Relaxed structures: TiMoGe2Si2

In TiMoGe2Si2, every Mo atom was replaced by V, Nb or Ta. Each began in the structure of TiMoGe2Si2, and the atoms and the lattice relaxed within its symmetry.

TiMoGe2Si2 (F222), relaxed in vdW-DF3-opt2 (Quantum ESPRESSO):
{"group": "F222", "cell": {"a": 4.777, "b": 8.474, "c": 8.688}, "sites": [["Ge", "8f", 0, 0.1557, 0], ["Mo", "4d", 0.25, 0.25, 0.75], ["Si", "8i", 0.25, 0.0895, 0.25], ["Ti", "4b", 0, 0, 0.5]]}

TiMoGe2Si2 (F222), relaxed in LDA (GPAW):
{"group": "F222", "cell": {"a": 4.712, "b": 8.313, "c": 8.605}, "sites": [["Ge", "8f", 0, 0.1569, 0], ["Mo", "4d", 0.25, 0.25, 0.75], ["Si", "8i", 0.25, 0.0881, 0.25], ["Ti", "4b", 0, 0, 0.5]]}

TiMoGe2Si2 (F222), relaxed in r2SCAN+SOC (our DFT code):
{"group": "F222", "cell": {"a": 4.755, "b": 8.491, "c": 8.654}, "sites": [["Ge", "8f", 0, 0.1541, 0], ["Mo", "4d", 0.25, 0.25, 0.75], ["Si", "8i", 0.25, 0.0917, 0.25], ["Ti", "4b", 0, 0, 0.5]]}

TiMoGe2Si2 (F222), relaxed in optB88-vdW (CP2K):
{"group": "F222", "cell": {"a": 4.834, "b": 8.662, "c": 8.735}, "sites": [["Ge", "8f", 0, 0.1548, 0], ["Mo", "4d", 0.25, 0.25, 0.75], ["Si", "8i", 0.25, 0.0906, 0.25], ["Ti", "4b", 0, 0, 0.5]]}

TiVGe2Si2 (F222), relaxed in r2SCAN (our DFT code):
{"group": "F222", "cell": {"a": 4.781, "b": 8.295, "c": 8.559}, "sites": [["Ge", "8f", 0, 0.1624, 0], ["Si", "8i", 0.25, 0.0865, 0.25], ["Ti", "4b", 0, 0, 0.5], ["V", "4d", 0.25, 0.25, 0.75]]}

TiVGe2Si2 (F222), relaxed in vdW-DF3-opt2 (Quantum ESPRESSO):
{"group": "F222", "cell": {"a": 4.803, "b": 8.306, "c": 8.579}, "sites": [["Ge", "8f", 0, 0.1636, 0], ["Si", "8i", 0.25, 0.0848, 0.25], ["Ti", "4b", 0, 0, 0.5], ["V", "4d", 0.25, 0.25, 0.75]]}

TiVGe2Si2 (F222), relaxed in LDA (GPAW):
{"group": "F222", "cell": {"a": 4.735, "b": 8.174, "c": 8.479}, "sites": [["Ge", "8f", 0, 0.1642, 0], ["Si", "8i", 0.25, 0.0842, 0.25], ["Ti", "4b", 0, 0, 0.5], ["V", "4d", 0.25, 0.25, 0.75]]}

TiVGe2Si2 (F222), relaxed in r2SCAN+SOC (our DFT code):
{"group": "F222", "cell": {"a": 4.781, "b": 8.295, "c": 8.558}, "sites": [["Ge", "8f", 0, 0.1624, 0], ["Si", "8i", 0.25, 0.0865, 0.25], ["Ti", "4b", 0, 0, 0.5], ["V", "4d", 0.25, 0.25, 0.75]]}

TiVGe2Si2 (F222), relaxed in optB88-vdW (CP2K):
{"group": "F222", "cell": {"a": 4.88, "b": 8.452, "c": 8.625}, "sites": [["Ge", "8f", 0, 0.1644, 0], ["Si", "8i", 0.25, 0.0829, 0.25], ["Ti", "4b", 0, 0, 0.5], ["V", "4d", 0.25, 0.25, 0.75]]}

TiNbGe2Si2 (F222), relaxed in r2SCAN (our DFT code):
{"group": "F222", "cell": {"a": 4.889, "b": 8.485, "c": 8.748}, "sites": [["Ge", "8f", 0, 0.1572, 0], ["Nb", "4d", 0.25, 0.25, 0.75], ["Si", "8i", 0.25, 0.0886, 0.25], ["Ti", "4b", 0, 0, 0.5]]}

TiNbGe2Si2 (F222), relaxed in PBEsol (our DFT code):
{"group": "F222", "cell": {"a": 4.865, "b": 8.4, "c": 8.731}, "sites": [["Ge", "8f", 0, 0.1589, 0], ["Nb", "4d", 0.25, 0.25, 0.75], ["Si", "8i", 0.25, 0.087, 0.25], ["Ti", "4b", 0, 0, 0.5]]}

TiNbGe2Si2 (F222), relaxed in vdW-DF3-opt2 (Quantum ESPRESSO):
{"group": "F222", "cell": {"a": 4.903, "b": 8.48, "c": 8.769}, "sites": [["Ge", "8f", 0, 0.1586, 0], ["Nb", "4d", 0.25, 0.25, 0.75], ["Si", "8i", 0.25, 0.0871, 0.25], ["Ti", "4b", 0, 0, 0.5]]}

TiNbGe2Si2 (F222), relaxed in LDA (GPAW):
{"group": "F222", "cell": {"a": 4.833, "b": 8.345, "c": 8.669}, "sites": [["Ge", "8f", 0, 0.1594, 0], ["Nb", "4d", 0.25, 0.25, 0.75], ["Si", "8i", 0.25, 0.0866, 0.25], ["Ti", "4b", 0, 0, 0.5]]}

TiNbGe2Si2 (F222), relaxed in r2SCAN+SOC (our DFT code):
{"group": "F222", "cell": {"a": 4.889, "b": 8.483, "c": 8.749}, "sites": [["Ge", "8f", 0, 0.1572, 0], ["Nb", "4d", 0.25, 0.25, 0.75], ["Si", "8i", 0.25, 0.0886, 0.25], ["Ti", "4b", 0, 0, 0.5]]}

TiNbGe2Si2 (F222), relaxed in optB88-vdW (CP2K):
{"group": "F222", "cell": {"a": 4.97, "b": 8.626, "c": 8.834}, "sites": [["Ge", "8f", 0, 0.1587, 0], ["Nb", "4d", 0.25, 0.25, 0.75], ["Si", "8i", 0.25, 0.0861, 0.25], ["Ti", "4b", 0, 0, 0.5]]}

TiTaGe2Si2 (F222), relaxed in r2SCAN (our DFT code):
{"group": "F222", "cell": {"a": 4.877, "b": 8.465, "c": 8.736}, "sites": [["Ge", "8f", 0, 0.1567, 0], ["Si", "8i", 0.25, 0.0889, 0.25], ["Ta", "4d", 0.25, 0.25, 0.75], ["Ti", "4b", 0, 0, 0.5]]}

TiTaGe2Si2 (F222), relaxed in vdW-DF3-opt2 (Quantum ESPRESSO):
{"group": "F222", "cell": {"a": 4.897, "b": 8.468, "c": 8.763}, "sites": [["Ge", "8f", 0, 0.1581, 0], ["Si", "8i", 0.25, 0.0874, 0.25], ["Ta", "4d", 0.25, 0.25, 0.75], ["Ti", "4b", 0, 0, 0.5]]}

TiTaGe2Si2 (F222), relaxed in r2SCAN+SOC (our DFT code):
{"group": "F222", "cell": {"a": 4.876, "b": 8.462, "c": 8.737}, "sites": [["Ge", "8f", 0, 0.1568, 0], ["Si", "8i", 0.25, 0.0889, 0.25], ["Ta", "4d", 0.25, 0.25, 0.75], ["Ti", "4b", 0, 0, 0.5]]}

TiTaGe2Si2 (F222), relaxed in HSE06 (our DFT code):
{"group": "F222", "cell": {"a": 4.866, "b": 8.457, "c": 8.712}, "sites": [["Ge", "8f", 0, 0.1571, 0], ["Si", "8i", 0.25, 0.0882, 0.25], ["Ta", "4d", 0.25, 0.25, 0.75], ["Ti", "4b", 0, 0, 0.5]]}

TiTaGe2Si2 (F222), relaxed in optB88-vdW (CP2K):
{"group": "F222", "cell": {"a": 4.961, "b": 8.598, "c": 8.812}, "sites": [["Ge", "8f", 0, 0.1588, 0], ["Si", "8i", 0.25, 0.0862, 0.25], ["Ta", "4d", 0.25, 0.25, 0.75], ["Ti", "4b", 0, 0, 0.5]]}
